Relaxed structures from a DFT study of interstitial C in LiTaO3 (R3c)

They can include metastable forms and reference structures, such as a clean host or a free molecule. Learned potentials proposed many of the starting structures, and made any amorphous part.

A periodic cell (CLi16O48Ta16, charge -1, atomic moments summing to 0.7 μB), relaxed in r2SCAN:
81
Lattice="5.1374 -8.8982 0 -5.1374 -8.8982 0 -5.1374 -2.9661 -9.201" pbc="T T T"
Li -2.585 -16.299 -9.199
Li -0.021 -11.837 -9.161
Ta -5.172 -14.899 -8.517
Ta -7.679 -10.382 -8.493
Ta -2.6 -10.361 -8.484
Ta -5.145 -5.925 -8.501
O -6.951 -15.112 -7.686
C -4.238 -13.201 -7.692
O -4.106 -16.208 -7.581
O -4.186 -19.473 -7.519
O -1.652 -15.035 -7.537
O -6.69 -11.723 -7.521
O -1.538 -11.65 -7.531
O -4.207 -10.431 -7.483
O -7.041 -8.858 -7.527
O -1.898 -8.845 -7.522
O -4.204 -7.252 -7.496
O -4.503 -4.39 -7.519
Li -5.133 -17.794 -6.895
Li -2.592 -4.498 -6.95
Li -2.317 -13.314 -6.82
Li -5.159 -8.867 -6.825
O -5.009 -13.866 -6.742
Ta -2.565 -16.31 -6.204
Ta -5.088 -11.857 -6.212
Ta 0.019 -11.821 -6.18
Ta -2.565 -7.399 -6.238
O -5.761 -10.24 -5.271
O -0.911 -7.561 -5.253
O -3.15 -5.817 -5.268
O -3.573 -17.623 -5.231
O -3.16 -14.788 -5.204
O -1.002 -13.163 -5.242
O -3.477 -12.036 -5.183
O -0.658 -10.288 -5.239
O -3.55 -8.686 -5.21
O -6.06 -7.581 -5.229
O -3.526 -3.114 -5.174
O -6.175 -12.921 -4.948
Li -5.131 -14.719 -4.72
Li -7.668 -10.364 -4.557
Li -2.574 -10.338 -4.586
Li -5.101 -5.909 -4.58
Ta -2.563 -13.339 -3.877
Ta -5.164 -8.903 -3.914
Ta -0.012 -8.855 -3.899
Ta -2.567 -4.428 -3.866
O -4.486 -7.35 -2.95
O -1.652 -17.992 -2.923
O -1.578 -14.672 -2.926
O -4.212 -13.535 -2.925
O 0.874 -13.55 -2.944
O -1.91 -11.805 -2.922
O -4.146 -10.213 -2.939
O 0.973 -10.16 -2.913
O -1.662 -9.079 -2.937
O 0.643 -7.339 -2.928
O -1.593 -5.762 -2.884
O -1.987 -2.878 -2.846
Li -5.172 -11.853 -2.346
Li 0.014 -11.879 -2.264
Li -2.587 -7.409 -2.289
Li 2.572 -7.42 -2.257
Ta 0.013 -14.847 -1.612
Ta -2.582 -10.376 -1.603
Ta 2.53 -10.386 -1.559
Ta 0.001 -5.915 -1.597
O -0.651 -13.307 -0.68
O 1.531 -11.753 -0.71
O -1.01 -16.14 -0.636
O -3.605 -11.687 -0.647
O -0.96 -10.594 -0.628
O -3.213 -8.842 -0.627
O 1.898 -8.791 -0.642
O -0.984 -7.254 -0.623
O -3.483 -6.149 -0.624
O 1.647 -6.092 -0.625
O -0.656 -4.383 -0.638
O -0.963 -1.65 -0.583
Li -0.015 -8.91 -0.073
Li -2.558 -13.318 -0.01

A periodic cell (CLi16O48Ta16, charge -2), relaxed in r2SCAN:
81
Lattice="5.1374 -8.8982 0 -5.1374 -8.8982 0 -5.1374 -2.9661 -9.201" pbc="T T T"
Li -5.152 -11.807 -9.174
Li -7.672 -7.406 -9.138
Li -5.1 -2.986 -9.127
Ta -5.136 -14.828 -8.497
Ta -7.709 -10.361 -8.499
Ta -2.562 -10.37 -8.48
Ta -5.137 -5.91 -8.45
O -4.168 -19.41 -7.479
O -4.15 -16.157 -7.514
O -6.779 -15.027 -7.52
O -1.697 -15.029 -7.548
O -4.472 -13.299 -7.53
O -6.681 -11.692 -7.538
O -4.217 -10.567 -7.521
O -7.038 -8.823 -7.524
O -1.929 -8.816 -7.527
O -4.159 -7.233 -7.459
O -4.504 -4.347 -7.546
O -1.595 -11.667 -7.443
Li -2.562 -13.363 -6.897
Li -5.155 -8.887 -6.867
Li 0.001 -8.899 -6.89
Li -2.594 -4.399 -6.891
Ta -2.554 -16.299 -6.18
Ta -5.132 -11.879 -6.196
Ta -2.546 -7.412 -6.166
Ta 0.008 -11.838 -6.142
O -0.895 -13.628 -5.45
O -0.594 -10.061 -5.357
O -3.349 -3.165 -5.283
O -3.502 -17.609 -5.164
O -3.265 -14.81 -5.22
O -6.094 -13.209 -5.219
O -3.508 -12.094 -5.245
O -5.757 -10.335 -5.213
O -3.532 -8.742 -5.186
O -6.039 -7.636 -5.226
O -0.92 -7.511 -5.176
O -3.199 -5.875 -5.216
Li -2.429 -10.485 -4.681
Li -7.686 -10.371 -4.603
C -0.822 -12.474 -4.481
Li -5.036 -6.07 -4.524
Li 0.024 -5.895 -4.503
Ta -2.488 -13.371 -3.942
Ta -5.13 -8.916 -3.869
Ta 0 -8.889 -3.912
Ta -2.555 -4.418 -3.912
O -1.656 -17.984 -2.918
O -1.548 -14.728 -2.877
O 0.998 -13.591 -2.881
O -4.229 -13.528 -2.875
O 0.982 -10.219 -2.92
O -1.636 -9.118 -2.901
O -4.474 -7.362 -2.927
O 0.653 -7.353 -2.91
O -1.548 -5.748 -2.922
O -1.906 -2.893 -2.919
O -4.199 -10.177 -2.826
O -2.2 -11.843 -2.638
Li -0.105 -11.953 -2.471
Li 2.544 -7.412 -2.286
Li -2.524 -7.39 -2.237
Li 0.041 -2.973 -2.245
Ta -0.002 -14.84 -1.586
Ta -2.556 -10.368 -1.55
Ta 2.557 -10.385 -1.59
Ta 0.031 -5.877 -1.615
O -0.966 -16.162 -0.564
O -0.64 -13.285 -0.637
O 1.576 -11.7 -0.609
O -0.917 -10.537 -0.558
O -3.251 -8.781 -0.604
O 1.935 -8.835 -0.614
O -0.998 -7.226 -0.632
O -3.482 -6.099 -0.605
O 1.664 -6.123 -0.601
O -0.634 -4.375 -0.598
O -0.957 -1.666 -0.595
O -3.589 -11.626 -0.476
Li -2.574 -13.31 -0.012

A periodic cell (CLi16O48Ta16, charge -2), relaxed in r2SCAN:
81
Lattice="5.1374 -8.8982 0 -5.1374 -8.8982 0 -5.1374 -2.9661 -9.201" pbc="T T T"
Li -0.032 -11.854 -9.15
Li -2.578 -7.429 -9.134
Ta -5.157 -14.827 -8.483
Ta -7.719 -10.358 -8.498
Ta -2.598 -10.395 -8.541
Ta -5.152 -5.906 -8.473
O -4.225 -19.454 -7.516
O -4.17 -16.136 -7.492
O -6.809 -15.008 -7.526
O -1.672 -15.003 -7.501
O -4.505 -13.266 -7.52
O -6.748 -11.672 -7.496
O -1.573 -11.692 -7.525
O -4.227 -10.581 -7.548
O -7.089 -8.853 -7.489
O -1.959 -8.828 -7.538
O -4.133 -7.201 -7.468
O -4.494 -4.382 -7.513
Li -2.586 -13.321 -6.909
Li -5.127 -8.885 -6.865
Li -0.062 -8.882 -6.855
Li -2.605 -4.466 -6.784
Ta -2.585 -16.293 -6.191
Ta -5.154 -11.868 -6.202
Ta -0.035 -11.854 -6.189
Ta -2.584 -7.404 -6.163
O -6.127 -13.216 -5.285
O -5.77 -10.236 -5.33
O -3.532 -3.197 -5.277
O -3.572 -17.641 -5.217
O -3.244 -14.766 -5.207
O -1.035 -13.174 -5.216
O -3.516 -12.032 -5.202
O -0.667 -10.315 -5.22
O -3.588 -8.696 -5.195
O -6.084 -7.575 -5.218
O -0.912 -7.614 -5.234
O -3.188 -5.851 -5.222
Li -7.744 -10.434 -4.892
Li -2.596 -10.321 -4.556
Li -5.092 -5.915 -4.572
Li -0.057 -5.949 -4.553
Ta -2.601 -13.331 -3.876
Ta -5.24 -8.915 -3.862
Ta -0.001 -8.881 -3.865
Ta -2.54 -4.383 -3.842
C -1.776 -2.591 -3.251
O -4.513 -7.336 -2.951
O -1.506 -5.867 -2.967
O -1.682 -17.766 -2.851
O -1.591 -14.629 -2.898
O -4.228 -13.523 -2.885
O 0.887 -13.51 -2.937
O -1.951 -11.792 -2.914
O -4.13 -10.158 -2.913
O -1.678 -9.078 -2.926
O 0.673 -7.359 -2.927
O 0.883 -10.168 -2.823
Li -2.592 -7.405 -2.374
Li -5.053 -11.79 -2.272
Li -0.024 -11.854 -2.244
Li 2.503 -7.358 -2.199
O -1.803 -3.533 -2.108
Ta 2.609 -10.45 -1.677
Ta 0.01 -14.817 -1.615
Ta -2.583 -10.348 -1.575
Ta -0.04 -5.941 -1.579
O 1.677 -6.139 -0.667
O -0.946 -16.107 -0.584
O -0.649 -13.275 -0.627
O -3.59 -11.696 -0.632
O 1.47 -11.616 -0.574
O -0.975 -10.541 -0.584
O -3.256 -8.824 -0.619
O 1.97 -8.802 -0.638
O -1.001 -7.3 -0.617
O -3.468 -6.091 -0.643
O -0.897 -1.67 -0.566
O -0.554 -4.577 -0.368
Li -2.556 -4.348 -0.211
Li 0.073 -8.921 -0.021

A periodic cell (CLi38O114Ta38, charge +2), relaxed in r2SCAN:
191
Lattice="7.706 10.3812 4.6005 12.8434 -1.483 -4.6005 -5.1374 11.8642 -4.6005" pbc="T T T"
O 6.033 10.376 -7.732
O 8.59 11.627 -7.577
O 8.405 8.91 -7.467
Li 10.318 8.89 -6.855
Li 7.717 13.337 -6.866
Li 5.138 8.9 -6.608
Ta 10.31 5.924 -6.168
Ta 2.573 10.417 -6.202
Ta 7.735 10.364 -6.203
Ta 10.259 14.823 -6.196
O 6.784 5.751 -5.277
O 4.51 7.479 -5.256
O 1.587 9.051 -5.277
O 6.685 9.069 -5.256
O 4.22 10.158 -5.256
O 7.044 11.903 -5.278
O 12.19 3.015 -5.222
O 9.281 4.624 -5.216
O 11.949 5.732 -5.217
O 9.658 7.467 -5.231
O 11.849 9.071 -5.229
O -0.897 10.178 -5.24
O 9.334 10.188 -5.223
O 1.927 11.893 -5.223
O 12.217 11.912 -5.218
O 4.122 13.533 -5.23
O 9.263 13.491 -5.238
O 6.772 14.628 -5.217
O 11.903 14.606 -5.238
O 9.585 16.328 -5.194
O 11.801 17.759 -5.198
Ta 12.845 19.283 -4.817
Li 10.28 3.023 -4.558
Li 2.577 7.407 -4.594
Li 7.712 7.429 -4.594
Li 12.875 7.426 -4.562
Li 0.002 11.873 -4.569
Li 5.126 11.865 -4.593
Li 10.281 11.863 -4.57
Li 12.886 16.212 -4.62
Li 7.658 16.293 -4.559
Ta 10.243 0.105 -3.869
Ta 7.697 4.459 -3.902
Ta 12.854 4.452 -3.871
Ta 0.011 8.905 -3.903
Ta 5.138 8.901 -3.866
Ta 10.292 8.886 -3.883
Ta -2.563 13.346 -3.894
Ta 7.705 13.339 -3.903
Ta 12.838 13.347 -3.894
Ta 2.574 13.372 -3.883
Ta 10.202 17.722 -3.869
Ta 15.517 17.775 -3.869
O 13.673 17.773 -3.134
O 11.118 19.322 -3.13
O 13.477 14.932 -2.977
O 8.636 -0.136 -2.865
O 5.775 1.534 -2.915
O 10.952 1.558 -2.896
O 3.567 3.13 -2.922
O 13.843 3.108 -2.93
O 8.71 3.154 -2.932
O 6.054 4.257 -2.926
O 11.2 4.258 -2.92
O 3.199 5.977 -2.95
O 8.352 5.99 -2.944
O 13.521 5.963 -2.915
O 1.009 7.574 -2.943
O 6.141 7.58 -2.929
O 11.314 7.58 -2.933
O 13.858 8.647 -2.907
O -1.626 8.682 -2.933
O 3.491 8.693 -2.93
O 8.64 8.685 -2.949
O 0.657 10.43 -2.927
O 5.781 10.432 -2.931
O 10.921 10.428 -2.924
O 16.082 10.441 -2.926
O -1.561 12.034 -2.914
O 3.574 12.043 -2.948
O 8.701 12.018 -2.926
O 13.854 12.039 -2.931
O 0.925 13.148 -2.923
O 6.052 13.141 -2.944
O 11.2 13.137 -2.915
O 16.317 13.158 -2.93
O -1.938 14.882 -2.932
O 3.195 14.912 -2.935
O 8.329 14.87 -2.934
O 16.419 16.437 -2.893
O 6.128 16.474 -2.919
O 11.216 16.451 -2.865
O 0.998 16.58 -2.907
O 3.491 17.632 -2.915
O 8.591 17.609 -2.895
Li 7.694 1.528 -2.253
Li 0.001 5.918 -2.274
Li 10.288 5.944 -2.274
Li 5.123 5.954 -2.282
Li 2.593 10.385 -2.277
Li 7.696 10.362 -2.28
Li 12.867 10.361 -2.282
Li 5.123 14.839 -2.275
Li 10.244 14.801 -2.254
Li 15.395 14.831 -2.266
Li 0.008 14.864 -2.283
Li 7.713 19.297 -2.266
Li 15.526 5.985 -2.228
Ta -0.033 2.967 -1.578
Ta 5.129 2.979 -1.591
Ta 10.267 3.004 -1.568
Ta 2.533 7.4 -1.603
Ta 7.74 7.395 -1.602
Ta 12.863 7.389 -1.578
Ta 0.014 11.868 -1.592
Ta 5.141 11.907 -1.603
Ta 10.271 11.854 -1.592
Ta 15.412 11.886 -1.596
Ta 2.585 16.346 -1.578
Ta 7.68 16.291 -1.569
Ta 12.812 16.301 -1.602
Ta 5.156 20.755 -1.595
O 4.216 7.192 -0.698
O 7.081 8.958 -0.699
O 4.12 10.555 -0.698
O 1.954 0.043 -0.637
O 4.13 1.662 -0.617
O 1.625 2.737 -0.636
O 6.773 2.764 -0.63
O 4.502 4.52 -0.598
O 9.616 4.521 -0.617
O 1.561 6.07 -0.637
O 6.709 6.136 -0.596
O 11.848 6.088 -0.62
O 9.379 7.219 -0.638
O 14.516 7.176 -0.63
O 1.959 8.925 -0.598
O 12.234 8.942 -0.637
O 17.183 9.084 -0.597
O 9.251 10.541 -0.597
O 19.504 10.541 -0.63
O 14.403 10.573 -0.636
O 1.662 11.643 -0.599
O 6.748 11.645 -0.597
O 11.913 11.648 -0.618
O 17.053 11.719 -0.594
O 4.475 13.417 -0.639
O 9.637 13.387 -0.63
O 14.757 13.417 -0.639
O 1.557 15.027 -0.635
O 6.694 14.969 -0.616
O 11.861 15.005 -0.621
O 4.221 16.12 -0.621
O 9.342 16.086 -0.631
O 7.069 17.835 -0.617
O 1.945 17.887 -0.631
O 4.191 19.42 -0.592
O 1.843 20.625 -0.599
Li 5.14 8.901 -0.405
Li 0.071 0.089 -0.019
Li 2.552 4.432 0.017
Li 7.684 4.473 0.039
Li 10.301 8.895 0.016
Li 15.302 8.918 -0.019
Li 7.699 13.319 0.038
Li 12.839 13.346 0.032
Li 2.561 13.374 0.015
Li 5.184 17.767 0.042
Ta 10.269 5.944 0.729
Ta 5.094 5.967 0.691
Ta 7.701 10.33 0.691
Ta 2.619 10.406 0.691
Ta 12.844 10.39 0.706
Ta 5.133 14.824 0.729
Ta 10.252 14.825 0.718
O 5.663 7.674 1.588
O 13.896 9.046 1.625
O 3.812 9.061 1.589
O 5.939 9.97 1.588
O 3.471 5.747 1.675
O 10.94 7.474 1.669
O 8.704 9.036 1.677
O 11.203 10.166 1.669
O 8.263 11.859 1.693
O 6.107 13.492 1.686
O 8.61 14.595 1.667
O 5.79 16.355 1.68
C 5.138 8.902 2.096
Li 10.244 11.857 2.318
Li 7.603 7.488 2.371
Li 5.127 11.746 2.371

A periodic cell (CLi38O114Ta38, charge +4), relaxed in r2SCAN:
191
Lattice="7.706 10.3812 4.6005 12.8434 -1.483 -4.6005 -5.1374 11.8642 -4.6005" pbc="T T T"
Li 7.714 10.36 -9.185
O 8.371 8.945 -7.538
O 6.166 10.544 -7.503
O 8.656 11.647 -7.498
Li 5.16 8.881 -6.884
Li 7.71 13.327 -6.848
Ta 10.263 5.54 -6.302
Ta 2.657 10.479 -6.28
Ta 7.753 10.357 -6.164
Ta 10.254 14.849 -6.168
C 11.035 8.026 -6.073
O 11.779 8.866 -5.45
O 9.994 7.588 -5.43
O 6.803 5.684 -5.259
O 11.882 5.716 -5.259
O 1.661 9.041 -5.251
O 12.176 2.998 -5.231
O 9.287 4.468 -5.202
O 4.521 7.459 -5.232
O 6.735 9.042 -5.214
O -0.978 10.139 -5.161
O 4.242 10.183 -5.248
O -3.18 11.846 -5.157
O 1.925 11.914 -5.234
O 7.102 11.894 -5.217
O 12.171 11.855 -5.22
O 4.165 13.492 -5.243
O 9.259 13.519 -5.219
O 6.779 14.622 -5.215
O 11.911 14.604 -5.238
O 9.615 16.372 -5.212
O 11.832 17.955 -5.219
O 9.384 10.164 -5.142
Li -0.027 11.871 -4.759
Li 2.655 7.35 -4.584
Li 5.204 11.851 -4.604
Li 10.265 11.909 -4.622
Li 7.7 16.322 -4.56
Li 12.84 16.292 -4.578
Li 10.281 2.865 -4.505
Li 7.478 7.347 -4.474
Li 12.954 7.28 -4.419
Ta 0.231 8.948 -4.059
Ta 2.676 13.369 -3.972
Ta 10.351 -0.017 -3.912
Ta 12.843 4.434 -3.903
Ta 5.117 8.891 -3.907
Ta 7.71 13.339 -3.868
Ta 12.816 13.323 -3.887
Ta -2.58 13.411 -3.891
Ta 10.276 17.802 -3.878
Ta 15.406 17.791 -3.891
Ta 7.651 4.435 -3.845
Ta 10.198 9.028 -3.699
Li -2.645 10.553 -3.617
O 8.345 6.03 -3.001
O 13.449 5.986 -2.951
O 11.245 7.613 -2.962
O 0.685 10.48 -2.991
O -1.544 12.033 -2.969
O 3.231 14.889 -2.952
O 8.641 -0.164 -2.942
O 5.781 1.549 -2.925
O 10.914 1.541 -2.942
O 3.576 3.141 -2.918
O 8.686 3.143 -2.895
O 13.832 3.129 -2.93
O 11.179 4.249 -2.932
O 6.032 4.277 -2.905
O 3.197 6.006 -2.935
O 0.97 7.612 -2.912
O 6.136 7.577 -2.935
O 3.482 8.694 -2.935
O 8.583 8.742 -2.883
O 13.731 8.682 -2.948
O 5.778 10.426 -2.935
O 16.032 10.444 -2.944
O 11.006 10.455 -2.867
O 3.552 12.022 -2.934
O 8.721 12.021 -2.909
O 13.854 12.039 -2.929
O 6.048 13.13 -2.93
O 11.18 13.14 -2.915
O 16.345 13.165 -2.918
O 0.943 13.261 -2.943
O -1.923 14.903 -2.923
O 8.334 14.885 -2.908
O 13.459 14.872 -2.946
O 1.005 16.495 -2.917
O 6.138 16.514 -2.907
O 11.278 16.484 -2.918
O 16.478 16.49 -2.853
O 3.498 17.602 -2.896
O 8.627 17.6 -2.907
O 13.79 17.574 -2.913
O 10.924 19.351 -2.946
O -1.597 9.004 -2.633
Li 7.71 19.282 -2.464
Li 5.162 14.851 -2.354
Li 7.693 1.535 -2.327
Li 0.094 5.93 -2.3
Li 5.095 5.948 -2.252
Li 15.384 5.948 -2.268
Li 10.26 5.961 -2.307
Li 10.262 14.849 -2.281
Li 15.308 14.808 -2.304
Li -0.028 14.956 -2.269
Li 2.573 10.378 -2.244
Li 7.673 10.42 -2.227
Li 12.905 10.399 -2.241
Ta 0.11 12.041 -1.795
Ta -0.008 2.977 -1.614
Ta 5.126 2.973 -1.562
Ta 10.313 3.005 -1.613
Ta 2.56 7.43 -1.581
Ta 12.828 7.424 -1.572
Ta 17.973 7.404 -1.582
Ta 5.131 11.807 -1.63
Ta 15.429 11.882 -1.577
Ta 2.549 16.283 -1.592
Ta 7.714 16.317 -1.573
Ta 12.838 16.288 -1.599
Ta 7.652 7.383 -1.543
Ta 10.259 11.918 -1.537
O 4.125 1.646 -0.636
O 1.641 2.744 -0.635
O 6.793 2.76 -0.641
O 4.476 4.498 -0.606
O 9.614 4.489 -0.616
O 1.538 6.096 -0.642
O 6.687 6.062 -0.618
O 11.816 6.094 -0.649
O 4.207 7.208 -0.627
O 9.334 7.205 -0.643
O 14.469 7.208 -0.629
O 1.914 8.944 -0.62
O 7.044 8.929 -0.616
O 17.352 8.941 -0.614
O 12.191 8.951 -0.615
O 4.102 10.537 -0.642
O 9.265 10.547 -0.626
O 14.402 10.546 -0.635
O 19.562 10.529 -0.624
O 1.579 11.629 -0.647
O 6.765 11.642 -0.63
O 17.066 11.639 -0.636
O 11.908 11.681 -0.592
O 4.444 13.355 -0.634
O 9.602 13.421 -0.604
O 14.758 13.39 -0.604
O 1.542 14.971 -0.641
O 6.684 14.982 -0.649
O 11.83 14.989 -0.62
O 4.211 16.073 -0.634
O 9.35 16.116 -0.614
O 1.969 17.823 -0.593
O 7.055 17.856 -0.561
O 4.188 19.475 -0.559
O 1.653 20.52 -0.617
Li 5.116 17.763 -0.447
Li 7.682 4.441 0.041
Li 2.554 4.468 0.024
Li 5.118 8.899 0.044
Li 10.265 8.9 -0.032
Li 15.418 8.895 -0.044
Li 2.496 13.309 0.045
Li 12.825 13.345 0.036
Li 7.701 13.353 0.016
Ta 5.087 14.701 0.61
Ta 5.098 5.938 0.732
Ta 10.248 5.918 0.693
Ta 2.55 10.386 0.719
Ta 7.682 10.395 0.711
Ta 12.865 10.407 0.705
Ta 10.283 14.843 0.732
O 6.14 13.482 1.65
O 5.878 16.291 1.618
O 3.465 5.742 1.685
O 5.767 7.466 1.676
O 10.922 7.461 1.658
O 8.694 9.042 1.674
O 3.558 9.077 1.689
O 13.847 9.073 1.693
O 6.055 10.17 1.683
O 11.207 10.19 1.693
O 8.352 11.9 1.677
O 8.626 14.619 1.685
Li 7.667 7.398 2.323
Li 5.112 11.843 2.322
Li 10.285 11.893 2.314
Ta 10.258 8.906 2.905

A periodic cell (CLi38O114Ta38), relaxed in r2SCAN:
191
Lattice="7.706 10.3812 4.6005 12.8434 -1.483 -4.6005 -5.1374 11.8642 -4.6005" pbc="T T T"
O 8.485 9.055 -7.782
O 8.639 11.802 -7.591
O 6.158 10.51 -7.536
Li 5.072 8.883 -7.076
Li 10.334 8.886 -6.934
Li 7.704 13.399 -6.856
Ta 7.875 10.424 -6.358
Ta 10.292 5.925 -6.198
Ta 2.568 10.379 -6.172
Ta 10.3 14.844 -6.187
O 7.323 8.536 -5.655
O 9.408 10.216 -5.254
O 7.167 12.045 -5.311
O 12.193 3.009 -5.226
O 9.274 4.613 -5.227
O 6.793 5.698 -5.232
O 11.929 5.717 -5.229
O 4.54 7.495 -5.193
O 9.698 7.457 -5.219
O 1.548 9.047 -5.24
O 11.845 9.073 -5.225
O -0.927 10.175 -5.234
O 4.159 10.163 -5.153
O 1.92 11.924 -5.235
O 12.204 11.934 -5.234
O 4.153 13.496 -5.222
O 9.335 13.553 -5.195
O 6.787 14.676 -5.222
O 11.95 14.655 -5.232
O 9.642 16.383 -5.24
O 11.844 17.971 -5.225
C 6.579 9.369 -5.073
Li 5.256 11.793 -4.692
Li 10.277 2.959 -4.569
Li 2.538 7.407 -4.583
Li 12.822 7.416 -4.56
Li 0.005 11.857 -4.577
Li 10.296 11.891 -4.56
Li 7.719 16.323 -4.569
Li 12.866 16.338 -4.571
Li 7.886 7.161 -4.476
Ta 10.298 -0.003 -3.882
Ta 7.709 4.406 -3.889
Ta 12.833 4.446 -3.873
Ta -0.003 8.877 -3.895
Ta 10.286 8.912 -3.888
Ta 2.582 13.342 -3.89
Ta 7.698 13.315 -3.926
Ta -2.529 13.39 -3.932
Ta 12.852 13.368 -3.885
Ta 10.261 17.795 -3.894
Ta 15.443 17.822 -3.928
Ta 4.982 8.861 -3.707
O 8.602 8.688 -2.969
O -1.893 14.913 -2.953
O 13.773 17.614 -2.971
O 8.656 -0.219 -2.909
O 5.792 1.545 -2.94
O 10.921 1.534 -2.928
O 3.58 3.143 -2.94
O 8.706 3.104 -2.923
O 13.851 3.141 -2.914
O 11.176 4.241 -2.936
O 6.055 4.255 -2.934
O 3.199 6.009 -2.932
O 8.339 5.975 -2.941
O 13.474 5.984 -2.927
O 0.937 7.539 -2.907
O 6.087 7.563 -2.888
O 11.266 7.586 -2.918
O -1.661 8.685 -2.95
O 3.255 8.74 -2.908
O 13.75 8.707 -2.921
O 0.612 10.428 -2.932
O 10.924 10.437 -2.925
O 16.055 10.435 -2.928
O 3.554 12.028 -2.905
O 8.717 12.027 -2.931
O 13.851 12.038 -2.931
O -1.571 12.056 -2.94
O 0.924 13.148 -2.936
O 6.057 13.114 -2.932
O 11.205 13.154 -2.928
O 16.334 13.151 -2.921
O 3.217 14.884 -2.937
O 8.341 14.894 -2.94
O 13.492 14.898 -2.926
O 1.003 16.489 -2.935
O 6.127 16.476 -2.929
O 11.283 16.505 -2.914
O 16.413 16.513 -2.921
O 3.49 17.597 -2.946
O 8.618 17.597 -2.941
O 10.899 19.342 -2.938
O 5.743 10.38 -2.834
Li 7.712 1.465 -2.267
Li -0.02 5.909 -2.265
Li 5.11 5.911 -2.265
Li 10.272 5.931 -2.29
Li 15.401 5.942 -2.273
Li 7.697 10.386 -2.272
Li 12.842 10.397 -2.269
Li 0.016 14.843 -2.274
Li 5.14 14.821 -2.282
Li 10.27 14.845 -2.285
Li 15.41 14.849 -2.281
Li 7.706 19.281 -2.275
Li 2.497 10.425 -2.232
Ta 0.006 2.974 -1.593
Ta 5.159 2.98 -1.6
Ta 10.282 2.969 -1.569
Ta 2.511 7.409 -1.558
Ta 7.715 7.418 -1.579
Ta 12.843 7.426 -1.582
Ta 17.969 7.421 -1.602
Ta -0.009 11.883 -1.596
Ta 5.123 11.881 -1.58
Ta 10.274 11.877 -1.588
Ta 15.423 11.857 -1.591
Ta 2.577 16.321 -1.597
Ta 7.709 16.289 -1.606
Ta 12.863 16.342 -1.584
Ta 5.149 20.771 -1.605
O 1.959 0.086 -0.677
O 1.677 2.792 -0.668
O 4.145 19.419 -0.686
O 1.647 20.551 -0.675
O 4.161 1.65 -0.643
O 6.796 2.77 -0.635
O 4.499 4.511 -0.644
O 9.62 4.508 -0.639
O 1.544 6.061 -0.618
O 6.707 6.101 -0.633
O 11.841 6.094 -0.633
O 4.189 7.223 -0.641
O 9.358 7.223 -0.64
O 14.492 7.223 -0.633
O 1.882 8.934 -0.582
O 7.064 8.95 -0.635
O 12.198 8.957 -0.631
O 17.344 8.951 -0.626
O 4.111 10.549 -0.614
O 14.416 10.541 -0.631
O 19.562 10.541 -0.632
O 9.267 10.553 -0.636
O 17.066 11.65 -0.623
O 1.637 11.661 -0.633
O 6.772 11.672 -0.62
O 11.926 11.667 -0.636
O 4.474 13.407 -0.622
O 9.638 13.407 -0.629
O 14.767 13.386 -0.624
O 1.572 15.004 -0.632
O 6.696 14.985 -0.633
O 11.846 15.027 -0.631
O 4.22 16.114 -0.632
O 9.355 16.111 -0.637
O 7.064 17.84 -0.645
O 1.943 17.859 -0.644
Li 2.576 4.462 0.031
Li 7.706 4.455 0.028
Li 5.128 8.907 0.03
Li 10.276 8.914 0.021
Li 15.419 8.903 0.04
Li 2.556 13.354 0.028
Li 7.709 13.355 0.023
Li 12.832 13.359 0.013
Li 5.149 17.797 0.009
Ta 5.133 5.941 0.705
Ta 10.282 5.934 0.71
Ta 2.554 10.385 0.716
Ta 7.699 10.394 0.707
Ta 12.85 10.388 0.709
Ta 5.135 14.833 0.71
Ta 10.276 14.847 0.71
O 5.777 7.479 1.647
O 10.928 7.476 1.646
O 3.49 5.755 1.659
O 3.559 9.064 1.673
O 8.705 9.072 1.661
O 13.843 9.071 1.675
O 6.05 10.189 1.662
O 11.197 10.185 1.651
O 8.349 11.92 1.664
O 6.14 13.516 1.674
O 8.624 14.634 1.66
O 5.783 16.365 1.664
Li 7.704 7.423 2.3
Li 5.14 11.871 2.331
Li 10.28 11.874 2.299
Li 7.744 10.35 4.485
